Relaxed structures: CsSnS3

Films of CsSnS3 with (110) faces were cut to different thicknesses. Each has the bulk's composition, and bare surfaces. The in-plane lattice was held at the bulk's, and all atoms relaxed.

CsSnS3 (P-1), relaxed in HSE06:
{"group": "P-1", "cell": {"a": 6.793, "b": 7.621, "c": 7.917, "alpha": 102.54, "beta": 107.44, "gamma": 113.17}, "sites": [["Cs", "2i", 0.2285, 0.3552, 0.1801], ["S", "2i", 0.1721, 0.6188, 0.5929], ["S", "2i", 0.2152, 0.2161, 0.7022], ["S", "2i", 0.3398, 0.9315, 0.253], ["Sn", "2i", 0.2212, 0.9259, 0.5104]]}

The (110) surface of CsSnS3 (P-1), 7.2 Å film, relaxed in HSE06:
20
Lattice="7.6178 0.1558 0 -1.1876 11.8155 0 0 0 19.6385" pbc="T T F"
S 1.402 3.517 6.835
S 5.055 3.486 7.217
Cs 4.634 11.9 7.429
Sn 7.13 4.683 7.932
S 6.89 6.967 7.941
Cs 3.239 6.46 8.141
S 1.611 0.054 8.263
Sn 1.935 2.316 9.001
S 4.366 2.874 9.091
S 2.865 9.784 9.548
S 0.108 3.566 10.09
S 6.224 10.631 10.547
Sn 1.037 11.034 10.637
S 2.548 1.48 11.376
Cs -0.266 6.89 11.498
S 3.7 6.539 11.698
Sn 3.46 8.822 11.706
Cs 5.956 1.605 12.209
S 5.535 10.02 12.422
S 1.57 9.833 12.803

The (110) surface of CsSnS3 (P-1), 7.2 Å film, relaxed in PBEsol:
20
Lattice="7.6317 -0.0003 0 -1.4247 11.3489 0 0 0 19.6385" pbc="T T F"
S 1.295 3.374 6.785
S 4.91 3.336 7.146
Cs 5.963 0.131 7.532
Sn 7.042 4.422 7.891
S -0.754 6.712 8.022
Cs 3.174 6.214 8.148
S 0.223 11.241 8.265
Sn 1.839 2.192 8.964
S 4.259 2.782 9.067
S 2.825 9.44 9.625
S -0.111 3.297 10.014
S 6.087 9.955 10.572
Sn 0.875 10.545 10.675
S 2.491 1.497 11.374
Cs -0.46 6.524 11.49
S 3.468 6.025 11.616
Sn 3.304 8.316 11.748
Cs 5.807 1.257 12.107
S 5.435 9.401 12.493
S 1.419 9.364 12.854

The (110) surface of CsSnS3 (P-1), 7.2 Å film, relaxed in r2SCAN:
20
Lattice="7.687 0.0055 0 -1.4263 11.5642 0 0 0 19.6385" pbc="T T F"
S 1.289 3.386 6.774
S 4.975 3.392 7.147
Cs 5.98 0.096 7.478
Sn 7.117 4.473 7.883
S -0.73 6.759 7.972
Cs 3.183 6.324 8.109
S 0.261 11.502 8.255
Sn 1.873 2.231 8.971
S 4.292 2.856 9.061
S 2.789 9.588 9.619
S -0.046 3.395 10.02
S 6.138 10.132 10.578
Sn 0.87 10.752 10.667
S 2.482 1.48 11.384
Cs -0.439 6.659 11.529
S 3.473 6.224 11.667
Sn 3.313 8.515 11.756
Cs 5.877 1.328 12.161
S 5.456 9.596 12.491
S 1.454 9.597 12.865

The (110) surface of CsSnS3 (P-1), 10.8 Å film, relaxed in HSE06:
30
Lattice="7.6178 0.1558 0 -1.1876 11.8155 0 0 0 23.2374" pbc="T T F"
S 1.353 3.318 6.649
S 4.951 3.321 7.047
S 6.8 6.787 7.635
Sn 7.058 4.501 7.68
Cs 4.57 11.745 7.691
Cs 3.157 6.372 8.058
S 0.509 11.726 8.322
Sn 1.888 2.235 8.886
S 4.281 2.921 8.988
S 0.007 3.459 9.874
S 2.921 9.707 10.061
S 6.33 10.392 10.663
Sn 1.06 11.079 10.78
Cs -0.342 6.793 11.125
S 2.462 1.588 11.348
S 3.184 6.621 11.89
Cs 5.988 1.416 12.112
Sn 3.399 8.946 12.457
S 5.746 9.788 12.574
S 1.537 10.317 13.176
S 5.639 4.75 13.363
S 1.365 5.288 14.249
Sn 3.758 5.974 14.351
S 3.949 8.299 14.916
Cs 2.489 1.837 15.179
Cs -0.111 8.28 15.546
S 6.464 1.577 15.603
Sn 6.205 3.864 15.558
S 0.695 4.888 16.19
S 4.293 4.892 16.588

The (110) surface of CsSnS3 (P-1), 10.8 Å film, relaxed in PBEsol:
30
Lattice="7.6317 -0.0003 0 -1.4247 11.3489 0 0 0 23.2374" pbc="T T F"
S 1.34 3.324 6.681
S 4.887 3.226 7.06
Sn 7.033 4.339 7.719
S -0.824 6.632 7.775
Cs 4.462 11.347 7.799
Cs 3.179 6.177 8.182
S 0.31 11.212 8.311
Sn 1.85 2.197 8.9
S 4.254 2.843 9.028
S -0.122 3.298 9.885
S 2.81 9.338 10.081
S 6.125 9.834 10.646
Sn 0.856 10.623 10.774
Cs -0.377 6.567 11.186
S 2.454 1.606 11.376
S 3.041 6.152 11.862
Cs 5.873 1.191 12.052
Sn 3.215 8.484 12.463
S 5.577 9.272 12.591
S 1.261 9.769 13.156
S 5.618 4.46 13.352
S 1.241 4.915 14.209
Sn 3.646 5.561 14.337
S 3.761 7.895 14.926
Cs 2.316 1.581 15.056
Cs -0.391 7.759 15.439
S 6.319 1.126 15.463
Sn 6.094 3.419 15.518
S 0.609 4.531 16.178
S 4.156 4.434 16.557

The (110) surface of CsSnS3 (P-1), 10.8 Å film, relaxed in r2SCAN:
30
Lattice="7.687 0.0055 0 -1.4263 11.5642 0 0 0 23.2374" pbc="T T F"
S 1.332 3.292 6.649
S 4.956 3.269 7.046
Sn 7.118 4.37 7.689
S -0.776 6.66 7.689
Cs 4.49 11.514 7.724
Cs 3.175 6.293 8.102
S 0.355 11.447 8.304
Sn 1.89 2.216 8.896
S 4.289 2.909 9.006
S -0.048 3.387 9.871
S 2.797 9.496 10.077
S 6.192 10.012 10.649
Sn 0.87 10.815 10.772
Cs -0.402 6.675 11.188
S 2.446 1.581 11.377
S 3.095 6.329 11.861
Cs 5.943 1.235 12.05
Sn 3.245 8.659 12.465
S 5.61 9.468 12.588
S 1.318 9.979 13.16
S 5.589 4.523 13.366
S 1.252 5.001 14.231
Sn 3.651 5.694 14.341
S 3.76 8.027 14.934
Cs 2.367 1.617 15.135
S 6.317 1.25 15.549
Sn 6.11 3.545 15.549
Cs -0.375 7.96 15.513
S 0.585 4.641 16.192
S 4.21 4.618 16.589

The (110) surface of CsSnS3 (P-1), 14.4 Å film, relaxed in HSE06:
40
Lattice="7.6178 0.1558 0 -1.1876 11.8155 0 0 0 26.8363" pbc="T T F"
S 1.335 3.281 6.594
S 4.974 3.224 6.993
Cs 4.437 11.57 7.571
Sn 7.045 4.447 7.662
S 6.749 6.728 7.687
Cs 3.129 6.238 8.106
S 0.416 11.627 8.179
Sn 1.862 2.121 8.786
S 4.274 2.753 8.905
S 0.055 3.411 9.84
S 2.772 9.472 9.921
S 6.145 10.404 10.54
Sn 0.94 10.898 10.62
S 2.467 1.395 11.212
Cs -0.375 6.745 11.241
S 3.298 6.486 11.952
Cs 5.957 1.56 12.063
Sn 3.308 8.852 12.357
S 5.576 9.868 12.475
S 1.317 10.059 12.996
S 5.815 4.825 13.84
S 1.556 5.016 14.361
Sn 3.824 6.032 14.479
Cs 2.363 1.509 14.774
S 3.834 8.398 14.884
S 5.852 1.674 15.625
Cs -0.111 7.983 15.595
Sn 6.192 3.986 16.216
S 0.987 4.48 16.296
S 4.36 5.412 16.915
S -0.54 11.317 16.996
S 4.045 0.316 17.931
Sn 6.458 0.948 18.051
S 6.716 3.257 18.657
Cs 4.003 8.646 18.731
S 0.383 8.155 19.149
Sn 0.087 10.436 19.175
Cs 2.695 3.314 19.266
S 2.158 11.66 19.843
S 5.797 11.603 20.242

The (110) surface of CsSnS3 (P-1), 14.4 Å film, relaxed in PBEsol:
40
Lattice="7.6317 -0.0003 0 -1.4247 11.3489 0 0 0 26.8363" pbc="T T F"
S 1.366 3.363 6.665
S 4.948 3.231 7.04
Sn 7.068 4.361 7.742
Cs 4.436 11.301 7.729
S -0.804 6.648 7.885
Cs 3.201 6.15 8.234
S 0.296 11.19 8.229
Sn 1.876 2.168 8.842
S 4.289 2.788 8.987
S -0.057 3.292 9.882
S 2.799 9.271 10.005
S 6.068 9.874 10.596
Sn 0.839 10.553 10.683
S 2.508 1.534 11.289
Cs -0.439 6.517 11.344
S 3.142 6.132 11.91
Cs 5.907 1.32 12.062
Sn 3.213 8.49 12.413
S 5.537 9.375 12.562
S 1.186 9.666 13.053
S 5.667 4.461 13.784
S 1.316 4.752 14.274
Sn 3.64 5.637 14.423
Cs 2.37 1.458 14.774
S 3.71 7.995 14.926
S 5.769 1.244 15.547
Cs -0.34 7.61 15.492
Sn 6.014 3.573 16.153
S 0.785 4.252 16.241
S 4.053 4.855 16.831
S -0.722 10.835 16.954
S 2.564 11.339 17.849
Sn 6.401 0.61 17.994
S 6.556 2.937 18.607
Cs 3.651 7.976 18.603
S 0.025 7.479 18.951
Cs 2.417 2.826 19.107
Sn -0.215 9.765 19.094
S 1.905 10.895 19.796
S 5.486 10.764 20.171

The (110) surface of CsSnS3 (P-1), 14.4 Å film, relaxed in r2SCAN:
40
Lattice="7.687 0.0055 0 -1.4263 11.5642 0 0 0 26.8363" pbc="T T F"
S 1.363 3.297 6.599
S 5.021 3.248 6.993
Cs 4.453 11.439 7.635
Sn -0.527 4.36 7.675
S -0.744 6.651 7.756
Cs 3.201 6.232 8.136
S 0.34 11.395 8.197
Sn 1.92 2.158 8.808
S 4.33 2.825 8.932
S 0.028 3.365 9.837
S 2.772 9.382 9.98
S 6.13 10.03 10.576
Sn 0.851 10.718 10.658
S 2.507 1.485 11.259
Cs -0.445 6.614 11.312
S 3.201 6.279 11.911
Cs 5.981 1.364 12.038
Sn 3.24 8.64 12.401
S 5.561 9.553 12.538
S 1.241 9.86 13.038
S 5.672 4.542 13.798
S 1.352 4.848 14.298
Sn 3.673 5.761 14.435
Cs 2.359 1.474 14.798
S 3.712 8.123 14.925
Cs -0.329 7.782 15.524
S 5.833 1.352 15.578
Sn 6.062 3.683 16.179
S 0.783 4.371 16.26
S 4.141 5.019 16.857
S -0.802 11.03 16.999
S 4.01 0.012 17.905
Sn 6.42 0.679 18.029
S 6.573 3.007 18.64
Cs 3.713 8.169 18.701
S -0.03 7.745 19.081
Cs 2.46 2.962 19.201
Sn -0.247 10.035 19.161
S 1.892 11.153 19.843
S 5.55 11.105 20.237
